Crystal record: CsTlK2S2 (Pmn21)

This crystal was derived from RbKS (Pnma) by replacing Rb by Cs, then replacing 50% of the Cs by Tl in an ordered pattern.

How was it computed?
VASP relaxed the cell in r2SCAN, with PBE PAW potentials (S, K_sv, Cs_sv, Tl_d), a 450 eV cutoff, Gaussian smearing of 0.02 eV. That geometry also served for the hybrid HSE06 (VASP). A copy was also relaxed with PBEsol (VASP).

Computing times, on virtual CPUs of a shared Intel Xeon server
Method | k-points | One run
r2SCAN (VASP) | 3×5×3 | 6.7 min on 1 CPU
PBEsol (VASP) | 3×5×3 | 3.3 min on 1 CPU
SCAN (VASP) | 3×5×3 | 5.3 min on 2 CPUs
TASK (VASP) | 3×5×3 | 27 min on 1 CPU
MN12-SX (VASP) | 2×3×2 | 3.4 min on 16 CPUs
HSE06 (VASP) | 2×3×2 | 3 min on 16 CPUs
One run is the wall time to compute the 12-atom cell from scratch, at fixed geometry with those k-points, plus any analysis of its bands, orbitals and charges, which differs between methods. Semilocal runs correct the energies, forces and stresses of HSE06 (VASP) for a coarse k-mesh, and a single run's time leaves them out.

Spin-orbit coupling is left out of the properties listed below, though the crystal holds Tl. The formation energy's elemental references include the S8 molecule. Optical values are for the mean permittivity over polarisations, from direct transitions, broadened by 0.1 eV or more, and lack excitons, local fields and phonons. They have a k-mesh of their own (4×8×4), which can leave them a few per cent off. For HSE06 they come from the transitions of r2SCAN, all moved by the difference between the direct gaps, which can jump by a few tenths of an eV where that gap changes its k-point or its bands. The onset of absorption is not the band gap. In tests on known crystals, it was typically 23% too low in PBEsol and 8% too low in r2SCAN, but 9% too high with the hybrid HSE06. The HSE06 k-mesh is coarse, which can put its gap about 0.05 eV off.

Where are the atoms?
The crystal is orthorhombic (Pmn21). Its primitive cell in POSCAR format:
CsTlK2S2
1.0
7.6087 0 0
0 5.1655 0
0 0 9.9793
S K Tl Cs
4 4 2 2
Direct
0.7112 0.25 0.4437
0.2531 0.75 0.5951
0.7888 0.75 0.9437
0.2469 0.25 0.0951
0.6814 0.25 0.1004
0.3802 0.75 0.9022
0.8186 0.75 0.6004
0.1198 0.25 0.4022
0.4814 0.25 0.6546
0.0186 0.75 0.1546
0.4764 0.75 0.3039
0.0236 0.25 0.8039

What is known of its stability?
At 0 K, the machine-learned potential SevenNet-l3i5 finds it unstable against strain.

What does the calculation predict?
Property | Method and value
Band gap (eV) | r2SCAN gives 2.13, HSE06 gives 2.48, PBEsol gives 1.74
Formation energy (eV/atom) | r2SCAN gives −1.065, PBEsol gives −0.894
Volume per atom (Å³) | r2SCAN gives 32.68, PBEsol gives 31.63
Onset of strong absorption (10 per μm), in eV | r2SCAN gives 2.69, HSE06 gives 3.03, PBEsol gives 2.31

In r2SCAN the gap is indirect; the valence edge is mainly S p. TASK in the program VASP disagrees on the band gap, giving 3.15 eV.